Relaxed structures from a DFT study of C on In's site in InSb (F-43m)

They can include metastable forms and reference structures, such as a clean host or a free molecule. Learned potentials proposed many of the starting structures, and made any amorphous part.

A periodic cell (CIn26Sb27, charge +1), relaxed in r2SCAN+rVV10 with forces of up to 0.17 eV/Å left:
54
Lattice="9.7811 0 -9.7811 0 9.7811 -9.7811 9.7811 9.7811 0" pbc="T T T"
Sb 11.089 11.125 -18.233
Sb 18.19 18.225 -18.208
Sb 14.67 14.659 -17.963
In 12.949 9.771 -16.374
In 16.291 13.053 -16.288
In 13.063 16.285 -16.29
Sb 11.401 8.158 -14.66
Sb 14.673 11.387 -14.674
Sb 11.397 14.665 -14.677
Sb 17.952 14.668 -14.667
Sb 14.674 17.966 -14.675
Sb 8.147 11.413 -14.643
In 13.059 13.05 -13.054
In 16.283 16.283 -13.052
In 9.777 9.773 -13.019
In 9.783 16.366 -12.976
Sb 11.41 4.924 -11.403
Sb 8.132 8.141 -11.42
Sb 14.672 8.165 -11.416
Sb 4.918 11.413 -11.387
Sb 11.415 11.42 -11.429
Sb 8.171 14.665 -11.404
Sb 14.673 14.66 -11.38
Sb 18.246 11.125 -11.109
Sb 11.161 18.221 -11.135
In 9.779 6.551 -9.779
In 6.551 9.777 -9.762
In 13.012 9.771 -9.799
In 9.784 13.014 -9.781
C 9.78 19.492 -9.787
In 6.613 3.172 -9.737
In 3.209 6.576 -9.748
Sb 8.146 4.923 -8.157
Sb 14.636 11.408 -8.172
Sb 11.393 14.665 -8.156
Sb 11.428 8.139 -8.142
Sb 4.893 8.169 -8.145
Sb 8.15 11.422 -8.133
In 6.579 0.055 -6.588
In 9.721 3.194 -6.592
In 0.008 6.591 -6.582
In 3.268 3.276 -6.52
In 6.512 6.534 -6.51
In 9.785 9.771 -6.54
Sb 4.89 4.898 -4.891
Sb 8.165 8.155 -4.896
Sb 11.41 11.409 -4.914
In 6.511 3.28 -3.252
In 3.27 6.531 -3.265
In 3.21 0.051 -3.193
In 0.056 3.19 -3.182
In 6.61 9.77 -3.191
In 3.161 3.173 -0.037
In 6.577 6.575 -0.025

A periodic cell (CIn26Sb27, charge -1), relaxed in r2SCAN+rVV10 with forces of up to 0.22 eV/Å left:
54
Lattice="9.7811 0 -9.7811 0 9.7811 -9.7811 9.7811 9.7811 0" pbc="T T T"
In 16.377 16.388 -19.47
Sb 11.082 11.138 -18.274
Sb 18.142 18.233 -18.117
Sb 14.635 14.632 -17.971
In 12.934 9.802 -16.411
In 19.48 16.381 -16.368
In 16.278 13.068 -16.265
In 13.053 16.263 -16.29
In 16.337 19.512 -16.331
Sb 11.389 8.158 -14.692
Sb 8.129 11.415 -14.667
Sb 14.67 11.361 -14.671
Sb 11.377 14.635 -14.7
Sb 14.682 17.91 -14.663
Sb 17.973 14.642 -14.628
In 13.082 13.068 -13.059
In 13.064 6.579 -13.042
In 9.789 9.802 -13.038
In 6.56 13.096 -13.013
In 16.311 16.272 -13.032
In 9.88 16.393 -12.955
In 13.014 19.507 -13.003
In 16.426 9.844 -12.909
Sb 11.423 4.928 -11.419
Sb 8.15 8.165 -11.413
Sb 14.706 8.176 -11.379
Sb 4.908 11.413 -11.444
Sb 11.428 11.441 -11.416
Sb 14.719 14.644 -11.365
Sb 8.183 14.738 -11.38
Sb 11.238 18.234 -11.185
Sb 18.275 11.177 -11.056
In 12.986 16.384 -9.85
In 9.787 6.542 -9.774
In 6.528 9.804 -9.771
In 13.043 9.8 -9.771
In 9.792 13.057 -9.768
C 9.771 19.477 -9.789
In 6.614 3.172 -9.744
Sb 4.884 8.161 -8.163
Sb 11.404 14.733 -8.157
Sb 8.15 4.925 -8.134
Sb 11.427 8.156 -8.13
Sb 8.148 11.441 -8.129
Sb 14.668 11.418 -8.112
In 9.764 3.159 -6.617
In 3.249 3.31 -6.522
In 6.532 6.576 -6.491
In 9.789 9.799 -6.509
Sb 4.903 4.92 -4.879
Sb 11.445 11.416 -4.881
Sb 8.183 8.176 -4.841
In 0.025 3.17 -3.16
In 3.169 3.158 -0.04

A periodic cell (CIn26Sb27, charge -3), relaxed in r2SCAN+rVV10 with forces of up to 0.21 eV/Å left:
54
Lattice="9.7811 0 -9.7811 0 9.7811 -9.7811 9.7811 9.7811 0" pbc="T T T"
In 16.341 16.344 -19.506
In 12.915 12.863 -19.375
Sb 10.892 10.997 -18.453
Sb 18.085 18.152 -18.204
Sb 14.627 14.676 -17.962
In 12.857 9.946 -16.498
In 6.604 9.765 -16.364
In 9.96 12.878 -16.438
In 19.466 16.402 -16.384
In 16.275 13.109 -16.265
In 13.094 16.322 -16.253
Sb 11.412 8.189 -14.73
Sb 14.648 11.384 -14.696
Sb 8.186 11.455 -14.697
Sb 11.387 14.68 -14.712
Sb 17.995 14.657 -14.617
Sb 14.709 18 -14.64
In 12.991 6.529 -13.055
In 9.78 9.785 -13.056
In 13.08 13.107 -13.067
In 16.293 16.278 -13.053
In 16.359 9.834 -12.977
In 6.522 13.038 -13.044
In 9.85 16.357 -12.993
In 3.2 9.75 -12.95
In 19.534 12.919 -12.902
Sb 11.461 4.84 -11.371
Sb 8.163 8.138 -11.406
Sb 14.67 8.139 -11.428
Sb 11.428 11.44 -11.434
Sb 4.869 11.452 -11.382
Sb 8.15 14.703 -11.42
Sb 14.729 14.659 -11.351
Sb 11.145 18.161 -11.227
Sb 18.237 11.049 -11.089
In 12.964 16.4 -9.877
C 9.595 19.198 -9.942
In 9.79 6.472 -9.776
In 6.513 9.785 -9.789
In 13.047 9.787 -9.786
In 16.432 12.924 -9.807
In 9.781 13.054 -9.781
Sb 4.843 8.188 -8.154
Sb 11.394 14.738 -8.168
Sb 8.184 4.849 -8.104
Sb 11.416 8.144 -8.143
Sb 8.128 11.441 -8.134
Sb 14.678 11.426 -8.143
In 6.505 6.532 -6.561
In 9.774 9.787 -6.511
In 13.004 13.064 -6.547
Sb 4.876 4.902 -4.901
Sb 8.135 8.142 -4.882
Sb 11.417 11.417 -4.871

A periodic cell (CIn26Sb27, charge -3, net moment 2 μB), relaxed in r2SCAN+rVV10 with forces of up to 0.22 eV/Å left:
54
Lattice="9.7811 0 -9.7811 0 9.7811 -9.7811 9.7811 9.7811 0" pbc="T T T"
In 12.924 12.915 -19.51
In 16.355 16.374 -19.495
Sb 10.971 11.062 -18.378
Sb 18.169 18.121 -18.152
Sb 14.629 14.66 -17.975
In 12.894 9.918 -16.458
In 9.829 12.92 -16.428
In 19.505 16.368 -16.35
In 16.37 19.47 -16.396
In 16.274 13.097 -16.273
In 13.075 16.303 -16.27
Sb 11.412 8.193 -14.705
Sb 8.125 11.426 -14.705
Sb 14.673 11.381 -14.67
Sb 11.369 14.66 -14.714
Sb 14.677 17.996 -14.669
Sb 17.968 14.67 -14.633
In 9.77 9.812 -13.058
In 13.072 13.099 -13.068
In 16.28 16.311 -13.065
In 13.034 6.585 -13.023
In 9.851 16.375 -12.983
In 12.957 19.468 -12.965
In 16.463 9.937 -12.872
In 19.479 12.919 -12.922
Sb 11.419 4.877 -11.43
Sb 8.159 8.152 -11.41
Sb 14.707 8.2 -11.401
Sb 4.868 11.429 -11.437
Sb 11.425 11.441 -11.421
Sb 8.146 14.715 -11.417
Sb 14.707 14.678 -11.375
Sb 11.193 18.128 -11.166
Sb 18.379 11.079 -10.954
In 16.408 12.919 -9.873
In 9.786 6.488 -9.775
In 6.513 9.81 -9.796
In 13.055 9.81 -9.756
In 9.781 13.074 -9.781
In 12.989 16.372 -9.837
C 9.763 19.131 -9.793
Sb 4.865 8.191 -8.153
Sb 8.124 4.877 -8.149
Sb 11.413 8.148 -8.144
Sb 8.144 11.439 -8.136
Sb 14.696 11.447 -8.134
Sb 11.416 14.714 -8.145
In 3.26 3.287 -6.513
In 6.54 6.585 -6.524
In 9.803 9.809 -6.497
Sb 4.89 4.946 -4.888
Sb 11.428 11.442 -4.854
Sb 8.157 8.198 -4.845
In 6.521 3.282 -3.265

A periodic cell (CIn26Sb27, charge -2, net moment 1 μB), relaxed in r2SCAN+rVV10 with forces of up to 0.19 eV/Å left:
54
Lattice="9.7811 0 -9.7811 0 9.7811 -9.7811 9.7811 9.7811 0" pbc="T T T"
In 12.932 12.905 -19.521
In 16.346 16.367 -19.505
Sb 10.999 11.082 -18.348
Sb 18.12 18.179 -18.166
Sb 14.621 14.65 -17.978
In 12.89 9.851 -16.462
In 9.826 12.915 -16.418
In 19.468 16.373 -16.379
In 16.36 19.514 -16.363
In 16.265 13.088 -16.273
In 13.071 16.292 -16.277
Sb 11.391 8.162 -14.718
Sb 8.146 11.417 -14.686
Sb 14.642 11.366 -14.701
Sb 11.373 14.654 -14.719
Sb 14.69 17.953 -14.654
Sb 17.972 14.646 -14.626
In 13.017 6.54 -13.06
In 13.074 13.088 -13.074
In 9.788 9.79 -13.048
In 16.378 9.843 -12.958
In 16.302 16.282 -13.041
In 9.849 16.371 -12.993
In 12.982 19.505 -12.973
In 19.532 12.916 -12.933
Sb 11.422 4.872 -11.415
Sb 8.165 8.146 -11.405
Sb 14.676 8.153 -11.423
Sb 4.885 11.415 -11.421
Sb 11.425 11.444 -11.429
Sb 14.72 14.648 -11.368
Sb 8.149 14.716 -11.418
Sb 11.184 18.179 -11.203
Sb 18.249 11.096 -11.079
In 12.966 16.37 -9.871
C 9.689 19.323 -9.859
In 9.792 6.493 -9.77
In 6.523 9.787 -9.781
In 13.042 9.787 -9.788
In 16.402 12.918 -9.804
In 9.773 13.06 -9.787
Sb 4.853 8.162 -8.174
Sb 11.395 14.718 -8.164
Sb 8.143 4.878 -8.14
Sb 11.417 8.149 -8.14
Sb 8.132 11.442 -8.136
Sb 14.672 11.41 -8.138
In 6.502 6.544 -6.538
In 9.771 9.788 -6.515
In 13.009 13.053 -6.54
Sb 4.876 4.898 -4.902
Sb 8.14 8.155 -4.877
Sb 11.421 11.405 -4.876
In 6.527 3.272 -3.261

A periodic cell (CIn26Sb27, net moment 1 μB), relaxed in r2SCAN+rVV10 with forces of up to 0.26 eV/Å left:
54
Lattice="9.7811 0 -9.7811 0 9.7811 -9.7811 9.7811 9.7811 0" pbc="T T T"
In 16.367 16.37 -19.538
Sb 11.084 11.13 -18.254
Sb 18.171 18.222 -18.172
Sb 14.652 14.649 -17.964
In 12.942 9.788 -16.392
In 19.53 16.375 -16.366
In 16.288 13.059 -16.284
In 13.065 16.284 -16.288
Sb 11.398 8.156 -14.676
Sb 8.142 11.41 -14.658
Sb 14.669 11.378 -14.678
Sb 11.393 14.652 -14.692
Sb 17.955 14.659 -14.651
Sb 14.677 17.957 -14.671
In 13.065 13.054 -13.055
In 16.285 16.283 -13.051
In 13.051 6.539 -13.047
In 3.207 9.784 -12.981
In 9.781 9.781 -13.029
In 16.398 9.799 -12.953
In 9.827 16.376 -12.972
Sb 11.408 4.917 -11.412
Sb 8.137 8.147 -11.42
Sb 14.683 8.162 -11.407
Sb 4.908 11.409 -11.412
Sb 11.418 11.424 -11.425
Sb 8.171 14.693 -11.401
Sb 14.69 14.655 -11.379
Sb 11.189 18.223 -11.157
Sb 18.25 11.141 -11.09
In 6.608 3.17 -9.751
In 9.779 6.542 -9.777
In 6.535 9.781 -9.77
In 13.028 9.777 -9.791
In 9.781 13.029 -9.781
In 12.982 16.368 -9.796
C 9.774 19.477 -9.789
Sb 8.145 4.915 -8.152
Sb 4.885 8.161 -8.152
Sb 14.651 11.409 -8.153
Sb 11.393 14.688 -8.161
Sb 11.424 8.145 -8.14
Sb 8.144 11.424 -8.137
In 9.743 3.18 -6.603
In 16.357 9.787 -6.585
In 3.254 3.281 -6.525
In 6.516 6.541 -6.506
In 9.78 9.778 -6.528
Sb 4.89 4.896 -4.89
Sb 8.166 8.156 -4.877
Sb 11.414 11.41 -4.9
In 0.026 3.179 -3.174
In 6.529 3.284 -3.249
In 3.166 3.169 -0.036

A periodic cell (CIn63Sb64, charge +1), relaxed in r2SCAN+rVV10 with forces of up to 0.11 eV/Å left:
128
Lattice="-13.0415 0 13.0415 0 13.0415 13.0415 -13.0415 13.0415 0" pbc="T T T"
In -3.165 3.166 0.046
In -9.871 9.871 0.043
In -3.17 0.045 3.167
In -0.05 3.174 3.173
In -13.007 9.875 3.168
In -9.877 13.005 3.174
In -6.528 3.271 3.267
In -9.776 6.519 3.268
In -3.271 6.534 3.271
In -6.516 9.78 3.27
Sb -4.893 4.895 4.891
Sb -8.151 8.153 4.892
Sb -11.419 11.414 4.909
Sb -14.676 14.672 4.912
In -9.771 3.272 6.512
In -3.273 3.273 6.531
In -6.522 6.525 6.522
In -9.777 9.778 6.527
In -3.266 9.778 6.518
In -13.046 13.042 6.541
Sb -8.149 4.894 8.152
Sb -11.419 8.155 8.152
Sb -4.89 8.152 8.151
Sb -14.681 11.408 8.153
Sb -8.153 11.419 8.152
Sb -17.933 14.667 8.154
Sb -11.41 14.677 8.152
Sb -14.666 17.933 8.154
In -6.514 3.273 9.778
In -9.773 6.534 9.774
In -3.266 6.519 9.777
In -13.045 9.789 9.785
In -6.527 9.778 9.774
In -16.3 13.044 9.788
In -9.788 13.044 9.784
In -13.043 16.299 9.786
In -9.872 0.044 9.877
In -12.992 3.172 9.872
In -0.032 9.876 9.878
In -3.164 13.004 9.872
Sb -11.412 4.916 11.414
Sb -14.679 8.155 11.405
Sb -8.151 8.155 11.418
Sb -17.932 11.408 11.408
Sb -11.413 11.414 11.412
Sb -4.904 11.414 11.411
Sb -21.172 14.67 11.417
Sb -14.67 14.671 11.414
Sb -8.153 14.678 11.404
Sb -17.929 17.934 11.421
Sb -11.406 17.93 11.407
Sb -14.663 21.176 11.414
In -9.879 3.166 12.998
In -13.043 6.547 13.042
In -16.298 9.789 13.042
In -9.786 9.787 13.043
In -3.169 9.87 12.999
In -19.542 13.042 13.049
In -13.042 13.042 13.042
In -6.542 13.039 13.036
In -16.298 16.298 13.045
In -9.785 16.298 13.041
In -13.04 19.541 13.044
C -13.042 26.075 13.045
In -19.569 19.56 13.055
Sb -24.741 14.386 14.393
Sb -14.383 24.741 14.379
Sb -14.673 4.915 14.67
Sb -17.933 8.156 14.666
Sb -11.406 8.155 14.678
Sb -21.178 11.416 14.673
Sb -14.669 11.414 14.671
Sb -8.151 11.407 14.675
Sb -17.93 14.68 14.682
Sb -11.412 14.67 14.67
Sb -4.912 14.669 14.668
Sb -21.253 17.873 14.653
Sb -14.675 17.93 14.677
Sb -8.153 17.933 14.665
Sb -17.878 21.246 14.65
Sb -11.416 21.177 14.671
In -13.038 9.789 16.3
In -16.296 13.045 16.301
In -9.783 13.043 16.297
In -19.581 16.302 16.303
In -13.041 16.298 16.299
In -22.826 19.547 16.301
In -16.301 19.577 16.3
In -19.547 22.824 16.299
Sb -14.663 8.155 17.932
Sb -17.929 11.42 17.933
Sb -11.401 11.407 17.931
Sb -21.249 14.653 17.879
Sb -14.673 14.677 17.933
Sb -8.15 14.666 17.93
Sb -24.473 17.877 17.877
Sb -17.932 17.932 17.933
Sb -11.417 17.933 17.93
Sb -21.192 21.192 17.931
Sb -14.653 21.248 17.877
Sb -17.875 24.472 17.875
In -13.038 13.041 19.543
In -22.827 16.302 19.55
In -16.302 22.824 19.548
In -19.562 13.054 19.564
In -16.299 16.302 19.577
In -26.073 19.563 19.563
In -19.562 19.563 19.563
In -13.053 19.563 19.564
In -22.822 22.824 19.579
In -19.562 26.073 19.562
Sb -14.662 11.413 21.177
Sb -17.874 14.653 21.247
Sb -11.407 14.671 21.172
Sb -21.192 17.932 21.193
Sb -14.65 17.876 21.249
Sb -24.471 21.247 21.248
Sb -17.932 21.192 21.193
Sb -21.247 24.474 21.249
In -19.545 16.3 22.824
In -16.299 19.547 22.824
In -22.823 19.577 22.826
In -19.577 22.824 22.826
Sb -17.871 17.872 24.471
Sb -21.244 21.245 24.476
Sb -14.382 14.386 24.736
Sb -24.74 24.743 24.75
In -19.557 19.559 26.073

A periodic cell (CIn63Sb64, charge -1), relaxed in r2SCAN+rVV10 with forces of up to 0.10 eV/Å left:
128
Lattice="-13.0415 0 13.0415 0 13.0415 13.0415 -13.0415 13.0415 0" pbc="T T T"
In -9.902 13.039 3.137
In -13.046 16.181 3.151
In -6.524 3.263 3.26
Sb -4.893 4.897 4.893
Sb -8.154 8.157 4.887
Sb -11.433 11.403 4.864
Sb -14.689 14.654 4.876
In -9.784 3.262 6.522
In -3.257 3.26 6.517
In -6.517 6.537 6.524
In -9.794 9.794 6.505
In -13.052 13.031 6.505
Sb -8.148 4.896 8.148
Sb -11.418 8.148 8.135
Sb -14.683 11.395 8.138
Sb -8.152 11.41 8.146
Sb -17.936 14.663 8.141
Sb -11.419 14.662 8.139
Sb -4.884 8.164 8.156
Sb -14.672 17.936 8.154
In -6.52 3.259 9.778
In -9.783 6.528 9.775
In -13.047 9.774 9.776
In -6.511 9.797 9.791
In -16.305 13.032 9.775
In -9.783 13.043 9.777
In -13.039 16.297 9.777
In -16.286 19.586 9.796
In -3.141 13.043 9.905
Sb -11.406 4.885 11.403
Sb -14.675 8.136 11.405
Sb -8.145 8.15 11.41
Sb -17.94 11.395 11.398
Sb -11.411 11.405 11.408
Sb -4.875 11.409 11.429
Sb -21.202 14.655 11.39
Sb -14.673 14.666 11.408
Sb -8.148 14.667 11.412
Sb -17.928 17.936 11.409
Sb -11.411 17.933 11.409
Sb -14.658 21.221 11.424
In -13.043 6.505 13.038
In -16.304 9.773 13.036
In -9.781 9.773 13.043
In -19.572 13.032 13.029
In -13.042 13.035 13.041
In -6.516 13.04 13.048
C -0.004 13.037 13.041
In -22.93 16.181 13.031
In -3.157 16.184 13.049
In -16.304 16.298 13.042
In -9.782 16.3 13.039
In -13.042 19.568 13.042
In -19.575 19.544 13.058
In -16.212 22.912 13.086
Sb -24.729 14.402 14.393
Sb -14.431 24.714 14.426
Sb -21.245 17.857 14.633
Sb -14.677 4.885 14.676
Sb -17.94 8.149 14.669
Sb -11.412 8.137 14.671
Sb -21.211 11.404 14.651
Sb -14.673 11.404 14.672
Sb -8.147 11.4 14.677
Sb -17.941 14.662 14.665
Sb -11.412 14.668 14.672
Sb -4.886 14.659 14.689
Sb -14.674 17.932 14.672
Sb -8.157 17.939 14.672
Sb -17.896 21.208 14.651
Sb -11.424 21.22 14.658
In -13.093 22.91 16.203
In -16.233 26.026 16.225
In -16.301 6.528 16.305
In -19.574 9.792 16.291
In -13.039 9.773 16.305
In -16.305 13.042 16.301
In -9.781 13.034 16.305
In -19.596 16.277 16.298
In -13.046 16.299 16.304
In -22.838 19.507 16.285
In -16.318 19.552 16.312
In -9.797 19.586 16.288
In -19.561 22.788 16.301
Sb -14.667 8.15 17.945
Sb -17.934 11.41 17.934
Sb -11.406 11.4 17.94
Sb -21.25 14.616 17.874
Sb -14.672 14.666 17.938
Sb -8.149 14.667 17.936
Sb -24.487 17.856 17.879
Sb -17.938 17.89 17.931
Sb -11.412 17.937 17.927
Sb -21.207 21.149 17.917
Sb -14.658 21.207 17.89
Sb -17.908 24.433 17.901
In -22.824 16.276 19.53
In -16.289 9.799 19.576
In -13.035 13.039 19.572
In -19.563 13.055 19.562
In -16.306 16.28 19.593
In -26.06 19.543 19.553
In -19.568 19.528 19.558
In -13.067 19.542 19.569
In -22.821 22.788 19.565
In -16.31 22.785 19.553
In -19.564 26.05 19.557
Sb -14.653 11.411 21.214
Sb -17.877 14.618 21.249
Sb -11.395 14.658 21.202
Sb -21.194 17.892 21.188
Sb -14.64 17.858 21.243
Sb -17.926 21.146 21.198
Sb -24.47 21.209 21.231
Sb -21.22 24.434 21.216
In -19.533 16.281 22.821
In -16.294 19.508 22.832
In -22.81 19.554 22.81
In -19.571 22.785 22.816
In -13.038 16.183 22.929
In -26.036 22.913 22.916
In -22.897 26.025 22.894
Sb -17.882 17.858 24.486
Sb -21.231 21.208 24.47
Sb -14.397 14.405 24.732
Sb -24.698 24.716 24.698
In -22.918 22.911 26.035
In -19.552 19.544 26.062

A periodic cell (CIn63Sb64, net moment 1 μB), relaxed in r2SCAN+rVV10:
128
Lattice="-13.0415 0 13.0415 0 13.0415 13.0415 -13.0415 13.0415 0" pbc="T T T"
In -3.161 3.154 0.025
In -9.875 9.874 0
In -3.172 0.001 3.17
In -0.022 3.157 3.163
In -9.884 13.027 3.161
In -6.526 3.266 3.264
In -9.786 6.53 3.258
In -3.264 6.53 3.268
In -6.523 9.784 3.264
Sb -4.892 4.893 4.892
Sb -8.152 8.152 4.891
Sb -11.424 11.409 4.887
Sb -14.677 14.664 4.896
In -9.779 3.266 6.518
In -3.263 3.265 6.525
In -6.52 6.526 6.523
In -9.785 9.784 6.516
In -3.256 9.785 6.528
In -13.044 13.037 6.527
Sb -11.416 8.152 8.147
Sb -14.679 11.403 8.148
Sb -8.152 11.413 8.15
Sb -11.411 14.671 8.149
Sb -8.15 4.893 8.151
Sb -4.888 8.153 8.153
Sb -17.932 14.666 8.152
Sb -14.667 17.934 8.155
In -6.517 3.266 9.78
In -9.778 6.528 9.777
In -3.253 6.532 9.787
In -13.045 9.781 9.782
In -6.518 9.784 9.781
In -16.3 13.038 9.784
In -9.784 13.042 9.782
In -13.04 16.298 9.784
In -13.019 3.154 9.881
In -22.909 13.041 9.872
In -3.156 13.023 9.884
Sb -11.411 4.896 11.41
Sb -14.675 8.147 11.409
Sb -8.147 8.152 11.415
Sb -17.934 11.404 11.408
Sb -11.412 11.41 11.411
Sb -4.889 11.409 11.419
Sb -21.184 14.664 11.409
Sb -14.671 14.67 11.412
Sb -8.15 14.671 11.409
Sb -17.927 17.935 11.415
Sb -11.407 17.93 11.409
Sb -14.658 21.199 11.418
In -9.882 3.154 13.019
In -13.042 6.525 13.042
In -16.301 9.781 13.041
In -9.783 9.781 13.043
In -19.556 13.037 13.045
In -13.041 13.039 13.043
In -6.527 13.037 13.041
In -16.3 16.298 13.044
In -9.782 16.298 13.04
In -13.04 19.554 13.043
In -16.206 22.914 13.043
C -13.043 26.078 13.043
In -19.569 19.554 13.057
Sb -24.729 14.394 14.398
Sb -14.403 24.725 14.401
Sb -21.247 17.868 14.645
Sb -14.674 4.898 14.675
Sb -11.41 8.148 14.675
Sb -17.936 8.152 14.669
Sb -21.193 11.41 14.667
Sb -14.671 11.41 14.672
Sb -8.149 11.405 14.676
Sb -17.932 14.671 14.675
Sb -11.411 14.67 14.671
Sb -4.899 14.665 14.677
Sb -14.674 17.931 14.675
Sb -8.155 17.935 14.668
Sb -17.884 21.229 14.651
Sb -11.419 21.198 14.666
In -13.05 22.914 16.207
In -13.038 9.783 16.303
In -16.298 13.043 16.303
In -9.782 13.038 16.301
In -19.586 16.29 16.301
In -13.043 16.298 16.302
In -22.829 19.532 16.294
In -16.308 19.565 16.307
In -19.55 22.81 16.3
Sb -14.665 8.153 17.939
Sb -17.93 11.414 17.935
Sb -11.403 11.404 17.936
Sb -21.244 14.638 17.882
Sb -14.671 14.671 17.936
Sb -8.151 14.667 17.933
Sb -24.477 17.869 17.879
Sb -17.935 17.913 17.933
Sb -11.415 17.934 17.93
Sb -21.195 21.174 17.925
Sb -14.655 21.228 17.886
Sb -17.886 24.46 17.886
In -22.823 16.292 19.543
In -13.038 13.038 19.558
In -19.562 13.052 19.564
In -16.302 16.291 19.585
In -26.065 19.554 19.558
In -19.562 19.55 19.563
In -13.059 19.554 19.569
In -22.819 22.809 19.574
In -16.304 22.809 19.551
In -19.561 26.064 19.562
Sb -14.656 11.409 21.197
Sb -17.877 14.636 21.246
Sb -11.403 14.664 21.188
Sb -21.188 17.913 21.193
Sb -14.646 17.868 21.247
Sb -24.468 21.227 21.24
Sb -17.927 21.174 21.199
Sb -21.234 24.46 21.238
In -19.538 16.29 22.825
In -16.296 19.53 22.831
In -22.814 19.565 22.82
In -19.573 22.809 22.825
In -26.07 22.916 22.92
Sb -17.877 17.868 24.48
Sb -21.238 21.229 24.476
Sb -14.396 14.394 24.729
Sb -24.72 24.727 24.727
In -19.555 19.553 26.069

A periodic cell (CIn26Sb27, charge +1), relaxed in HSE06:
54
Lattice="9.7811 0 -9.7811 0 9.7811 -9.7811 9.7811 9.7811 0" pbc="T T T"
Sb 11.105 11.125 -18.224
Sb 18.203 18.215 -18.212
Sb 14.67 14.664 -17.954
In 16.294 13.051 -16.293
In 13.062 16.291 -16.289
Sb 11.402 8.159 -14.658
Sb 14.673 11.395 -14.673
Sb 11.4 14.667 -14.674
Sb 17.947 14.668 -14.669
Sb 14.673 17.963 -14.673
Sb 8.151 11.412 -14.645
In 16.285 16.289 -13.053
In 9.777 9.776 -13.017
In 13.055 13.049 -13.049
Sb 11.41 4.923 -11.405
Sb 8.134 8.142 -11.419
Sb 14.663 8.16 -11.414
Sb 4.917 11.411 -11.393
Sb 11.415 11.417 -11.424
Sb 8.167 14.66 -11.404
Sb 14.674 14.664 -11.388
Sb 18.232 11.127 -11.12
Sb 11.145 18.215 -11.128
In 9.78 6.551 -9.78
In 6.548 9.778 -9.767
In 13.015 9.773 -9.794
In 9.783 13.015 -9.78
C 9.777 19.511 -9.785
In 6.604 3.182 -9.728
In 3.211 6.575 -9.741
Sb 8.149 4.923 -8.155
Sb 14.64 11.408 -8.167
Sb 11.398 14.66 -8.157
Sb 11.425 8.14 -8.142
Sb 4.9 8.165 -8.147
Sb 8.15 11.418 -8.138
In 6.58 0.06 -6.587
In 9.721 3.198 -6.588
In 0.023 6.582 -6.577
In 3.183 9.76 -6.586
In 3.268 3.276 -6.518
In 6.511 6.529 -6.507
In 9.786 9.774 -6.541
Sb 4.889 4.894 -4.889
Sb 8.162 8.155 -4.901
Sb 11.409 11.409 -4.915
In 6.513 3.278 -3.256
In 3.269 6.528 -3.269
In 3.206 0.058 -3.193
In 0.059 3.196 -3.187
In 9.768 6.58 -3.2
In 6.596 9.759 -3.196
In 3.174 3.183 -0.046
In 6.575 6.573 -0.034

A periodic cell (CIn26Sb27, net moment 1 μB), relaxed in HSE06:
54
Lattice="9.7811 0 -9.7811 0 9.7811 -9.7811 9.7811 9.7811 0" pbc="T T T"
In 16.368 16.371 -19.541
Sb 11.1 11.133 -18.242
Sb 18.175 18.22 -18.172
Sb 14.654 14.652 -17.961
In 12.952 9.778 -16.387
In 19.535 16.372 -16.365
In 16.288 13.056 -16.287
In 13.059 16.285 -16.291
Sb 11.397 8.154 -14.675
Sb 8.14 11.408 -14.661
Sb 14.67 11.382 -14.675
Sb 11.393 14.654 -14.689
Sb 17.951 14.657 -14.654
Sb 14.674 17.946 -14.671
In 13.06 13.054 -13.053
In 13.051 6.539 -13.048
In 3.208 9.78 -12.983
In 9.78 9.784 -13.031
In 16.289 16.286 -13.049
In 9.819 16.374 -12.971
Sb 11.41 4.916 -11.413
Sb 8.14 8.148 -11.418
Sb 14.677 8.158 -11.403
Sb 4.905 11.407 -11.418
Sb 11.416 11.421 -11.42
Sb 8.167 14.69 -11.401
Sb 14.689 14.656 -11.385
Sb 11.184 18.22 -11.157
Sb 18.236 11.146 -11.103
In 9.781 6.543 -9.778
In 6.532 9.784 -9.773
In 13.029 9.781 -9.786
In 9.782 13.034 -9.78
In 12.981 16.368 -9.796
C 9.773 19.5 -9.788
In 6.601 3.177 -9.745
Sb 4.888 8.156 -8.157
Sb 11.397 14.687 -8.159
Sb 8.146 4.916 -8.15
Sb 11.422 8.146 -8.14
Sb 8.147 11.422 -8.141
Sb 14.655 11.407 -8.145
In 9.742 3.182 -6.6
In 16.356 9.782 -6.581
In 3.253 3.282 -6.524
In 6.515 6.54 -6.505
In 9.783 9.782 -6.528
Sb 4.89 4.896 -4.889
Sb 8.168 8.155 -4.881
Sb 11.419 11.408 -4.898
In 6.529 3.285 -3.251
In 0.032 3.182 -3.179
In 6.609 9.787 -3.176
In 3.174 3.175 -0.041

A periodic cell (CIn26Sb27, charge -1), relaxed in HSE06:
54
Lattice="9.7811 0 -9.7811 0 9.7811 -9.7811 9.7811 9.7811 0" pbc="T T T"
In 16.376 16.391 -19.475
Sb 11.095 11.146 -18.261
Sb 18.143 18.23 -18.115
Sb 14.641 14.635 -17.962
In 12.941 9.798 -16.405
In 19.489 16.383 -16.363
In 16.282 13.061 -16.271
In 13.051 16.269 -16.293
In 16.337 19.51 -16.332
Sb 11.393 8.159 -14.684
Sb 8.127 11.413 -14.668
Sb 14.671 11.367 -14.669
Sb 11.385 14.637 -14.697
Sb 14.681 17.906 -14.663
Sb 17.965 14.644 -14.633
In 13.075 13.062 -13.055
In 13.062 6.573 -13.039
In 9.787 9.804 -13.039
In 6.554 13.092 -13.017
In 16.313 16.277 -13.03
In 9.876 16.393 -12.958
In 13.015 19.507 -13.002
In 16.418 9.829 -12.918
Sb 11.421 4.924 -11.417
Sb 8.153 8.165 -11.41
Sb 14.698 8.173 -11.379
Sb 4.904 11.412 -11.441
Sb 11.424 11.434 -11.41
Sb 14.713 14.646 -11.373
Sb 8.178 14.732 -11.384
Sb 11.239 18.231 -11.186
Sb 18.261 11.177 -11.07
In 9.789 6.542 -9.772
In 6.528 9.805 -9.774
In 13.046 9.803 -9.767
In 9.792 13.061 -9.77
In 12.988 16.384 -9.845
C 9.773 19.494 -9.787
In 6.611 3.178 -9.747
Sb 4.888 8.161 -8.163
Sb 11.405 14.728 -8.155
Sb 8.151 4.923 -8.136
Sb 11.425 8.159 -8.132
Sb 8.154 11.435 -8.135
Sb 14.673 11.418 -8.113
In 9.761 3.165 -6.612
In 3.252 3.308 -6.521
In 6.531 6.572 -6.494
In 9.793 9.803 -6.507
Sb 4.902 4.92 -4.88
Sb 8.185 8.172 -4.851
Sb 11.446 11.417 -4.878
In 0.023 3.176 -3.164
In 3.174 3.166 -0.036
